Relaxed structures: In2PAs

In In2PAs, every In atom was replaced by Al or Ga. Each began in the structure of In2PAs, and the atoms and the lattice relaxed within its symmetry.

In2PAs (Pmn21), relaxed in r2SCAN (our DFT code):
{"group": "Pmn2_1", "cell": {"a": 4.249, "b": 8.503, "c": 5.996}, "sites": [["As", "2a", 0, 0.1283, 0.0006], ["In", "2a", 0, 0.3807, 0.2574], ["In", "2a", 0, 0.869, 0.2423], ["P", "2a", 0, 0.6213, 0.9996]]}

In2PAs (Pmn21), relaxed in MS-B86bl (VASP):
{"group": "Pmn2_1", "cell": {"a": 4.273, "b": 8.57, "c": 6.023}, "sites": [["As", "2a", 0, 0.1276, 0.0011], ["In", "2a", 0, 0.3801, 0.2568], ["In", "2a", 0, 0.8681, 0.2422], ["P", "2a", 0, 0.6208, 0.9998]]}

Al2PAs (Pmn21), relaxed in r2SCAN (our DFT code):
{"group": "Pmn2_1", "cell": {"a": 3.944, "b": 7.889, "c": 5.573}, "sites": [["Al", "2a", 0, 0.3811, 0.2576], ["Al", "2a", 0, 0.8687, 0.2422], ["As", "2a", 0, 0.1285, 0.0004], ["P", "2a", 0, 0.6212, 0.9998]]}

Al2PAs (Pmn21), relaxed in MS-B86bl (VASP):
{"group": "Pmn2_1", "cell": {"a": 3.968, "b": 7.938, "c": 5.608}, "sites": [["Al", "2a", 0, 0.3815, 0.2582], ["Al", "2a", 0, 0.8682, 0.2416], ["As", "2a", 0, 0.1287, 0.0004], ["P", "2a", 0, 0.6209, 0.9998]]}

Ga2PAs (Pmn21), relaxed in r2SCAN (our DFT code):
{"group": "Pmn2_1", "cell": {"a": 3.932, "b": 7.867, "c": 5.548}, "sites": [["As", "2a", 0, 0.1285, 0.0002], ["Ga", "2a", 0, 0.3815, 0.2581], ["Ga", "2a", 0, 0.8682, 0.2417], ["P", "2a", 0, 0.6211, 0]]}

Ga2PAs (Pmn21), relaxed in MS-B86bl (VASP):
{"group": "Pmn2_1", "cell": {"a": 3.959, "b": 7.919, "c": 5.584}, "sites": [["As", "2a", 0, 0.127, 0.0036], ["Ga", "2a", 0, 0.3832, 0.252], ["Ga", "2a", 0, 0.8666, 0.2475], ["P", "2a", 0, 0.6224, 0.9969]]}

Ga2PAs (Pmn21), held on the lattice of In2PAs, relaxed in r2SCAN (our DFT code):
{"group": "Pmn2_1", "cell": {"a": 4.249, "b": 8.503, "c": 5.996}, "sites": [["As", "2a", 0, 0.1281, 0.9991], ["Ga", "2a", 0, 0.382, 0.2566], ["Ga", "2a", 0, 0.8673, 0.2427], ["P", "2a", 0, 0.6214, 0.0016]]}

Ga2PAs (Pmn21), held on the lattice of In2PAs, relaxed in PBEsol (our DFT code):
{"group": "Pmn2_1", "cell": {"a": 4.231, "b": 8.47, "c": 5.967}, "sites": [["As", "2a", 0, 0.1282, 0.9992], ["Ga", "2a", 0, 0.3822, 0.257], ["Ga", "2a", 0, 0.867, 0.2423], ["P", "2a", 0, 0.6212, 0.0015]]}
